Orthorhombic Sr2Au from first principles

The starting structure is a calculated one from the Alexandria database (agm003203451).

Method
Structure relaxed by r2SCAN in our DFT code. Relaxed separately: the hybrid HSE06 (our DFT code), PBEsol (our DFT code) and the machine-learned potential PET-MAD-S 1.6.

Computing times, on virtual CPUs of a shared AMD EPYC server
Method | k-points | One run
r2SCAN (our DFT code) | 5×5×8 | 56 s on 1 CPU
r2SCAN (VASP) | 5×5×8 | not given
PBEsol (our DFT code) | 5×5×8 | 32 s on 1 CPU
OFR2 (VASP) | 5×5×8 | not given
r2SCAN+SOC (our DFT code) | 5×5×8 | 64 s on 2 CPUs
HSE06 (our DFT code) | 4×4×7 | 50 s on 4 CPUs
PET-MAD-S 1.6 | n/a | under 1 s on 1 CPU
One run is the wall time to compute the 6-atom cell from scratch, at fixed geometry with those k-points, plus any analysis of its bands, orbitals and charges, which differs between methods.

HSE06 tends to make a metal's bands too wide and its moments too large, so a GGA is often nearer to measurement. The density of states is a broadened average over interpolated bands, and can be 20% or more from the value at the Fermi level itself.

Structure
The crystal is orthorhombic (Pnnm). Its primitive cell in extended XYZ format, in Å:
6
Lattice="0 -7.2516 0 0 0 7.5888 -4.53 0 0" pbc="T T T"
Sr 0 -1.917 2.488
Sr 0 -5.335 5.1
Sr -2.265 -5.543 1.306
Sr -2.265 -1.709 6.283
Au 0 0 0
Au -2.265 -3.626 3.794

Stability
At 0 K, r2SCAN finds no imaginary vibration at the zone centre.

Properties
Property | r2SCAN | HSE06 | PBEsol | PET-MAD-S 1.6
Formation energy (eV/atom) | −0.594 | −0.520 | −0.515 | −0.555
Volume per atom (Å³) | 41.55 | 42.60 | 39.76 | 41.34
Bulk modulus (GPa) | n/a | 21 | 23 | 22
Density of states at E_F (states/eV per atom) | 0.59 | 0.55 | 0.58 | n/a
Shear modulus (GPa) | n/a | 11 | 10 | 9
Debye temperature from elasticity (K) | n/a | 140 | 135 | 127
Highest phonon at Γ (cm⁻¹) | 129 | 126 | 131 | 126

It has no band gap in r2SCAN. It has none in HSE06 either.